Trigonal Fe2VF9 from first principles

The starting structure is that of FeF3 (P321), with the Fe on one of its sites replaced by V.

Method
VASP relaxed the atoms and the lattice in PBE+U, with PBE PAW potentials (F, V_pv, Fe_pv), a 520 eV cutoff, Gaussian smearing of 0.05 eV, U = 3.25 eV on V d, U = 5.3 eV on Fe d and 5×5×2 k-points along the computed cell's own vectors. r2SCAN was run once at that geometry, with no U, from the same starting spins. The spins are collinear and spin–orbit coupling is left out, so no moment has an orbital part. An atom's moment is the part within a sphere round it, so the atoms' moments needn't add up to the cell's. In a test, such moments on V to Ni lay typically 0.2 to 0.4 μB from measured ordered moments. In a test, a search of spin orders like the one below ended with antiparallel spins for three in four known antiferromagnets, and with parallel ones for seven in eight ferromagnets.

Computing times, on virtual CPUs of a shared server
Method | k-points | Work | Runs | Total CPU time
PBE+U (VASP) | 5×5×2 | 1 cell of 24 atoms, relaxed | 8 | 4.3 h
r2SCAN (VASP) | 5×5×2 | 1 cell of 24 atoms, fixed geometry | 1 | 1.7 h
A total includes any relaxation, mostly from another method's geometry, and further runs for band edges, spin states, other properties or references, whose cells and meshes can differ.

A machine-learned potential finds that the relaxed structure, once disturbed, distorts and gains about 10 meV per atom or more. The PBE+U formation energy is against the pure elements, each relaxed by the same method but with no U on V or Fe. It includes the fitted corrections of Wang et al. (2021) that the Materials Project uses: −0.462 eV for each F, −1.700 eV for each V and −2.256 eV for each Fe. In a test on known compounds, such values lay typically 0.05 eV per atom from measured enthalpies, and over 0.18 in one case of ten. It doesn't show whether the crystal is stable against other compounds.

Results
Property | Method and value
Net spin moment of the 24-atom cell | PBE+U gives 0.00 μB, r2SCAN gives 0.00 μB
Formation energy | PBE+U gives −2.859 eV/atom
Volume | PBE+U gives 14.94 Å³ per atom

In PBE+U the state given has antiparallel spins that cancel, and a gap at the computed k-points. Its spins started with sizes of 3 μB on V and 5 μB on Fe. The cell was doubled to hold this order. The crystal was first relaxed from a start with parallel spins, and two other patterns of signs were then tried at that geometry. The lower lay 57 meV per atom of Fe or V below the first state, so it was relaxed in its turn and is the one given. The first had parallel spins, with a net moment of 24.00 μB for this cell. An order that wasn't tried may lie lower. The relaxation kept the symmetry of the atoms and their starting spins. Any distortions of under 0.02 Å were then averaged out. The crystal started in the space group P321 and ended in P-3m1. That change may belong to this one state at 0 K, and need not be seen in a sample.

Structure
The crystal is trigonal (P-3m1). Its 24-atom cell in JSON:
{"lattice_angstrom": [[5.5303, 0.0, 0.0], [-2.7651, 4.7893, 0.0], [0.0, 0.0, 13.5408]], "species": ["F", "F", "F", "F", "F", "F", "F", "F", "F", "F", "F", "F", "F", "F", "F", "F", "F", "F", "V", "V", "Fe", "Fe", "Fe", "Fe"], "fractional": [[0.6653, 0.8327, 0.4158], [0.1673, 0.8327, 0.4158], [0.1673, 0.3347, 0.4158], [0.5, 0.5, 0.25], [0.5, 0.0, 0.25], [0.0, 0.5, 0.25], [0.8327, 0.6653, 0.0842], [0.3347, 0.1673, 0.0842], [0.8327, 0.1673, 0.0842], [0.6653, 0.8327, 0.9158], [0.1673, 0.8327, 0.9158], [0.1673, 0.3347, 0.9158], [0.5, 0.5, 0.75], [0.5, 0.0, 0.75], [0.0, 0.5, 0.75], [0.8327, 0.6653, 0.5842], [0.3347, 0.1673, 0.5842], [0.8327, 0.1673, 0.5842], [0.0, 0.0, 0.0], [0.0, 0.0, 0.5], [0.6667, 0.3333, 0.1674], [0.3333, 0.6667, 0.3326], [0.6667, 0.3333, 0.6674], [0.3333, 0.6667, 0.8326]]}

Spin moments in μB, in the same order of atoms:
PBE+U: 0.06 0.06 0.06 0.00 0.00 0.00 −0.06 −0.06 −0.06 −0.06 −0.06 −0.06 0.00 0.00 0.00 0.06 0.06 0.06 1.81 −1.81 −4.43 4.43 4.43 −4.43
r2SCAN: 0.08 0.08 0.08 0.00 0.00 0.00 −0.08 −0.08 −0.08 −0.08 −0.08 −0.08 0.00 0.00 0.00 0.08 0.08 0.08 1.66 −1.66 −4.22 4.22 4.22 −4.22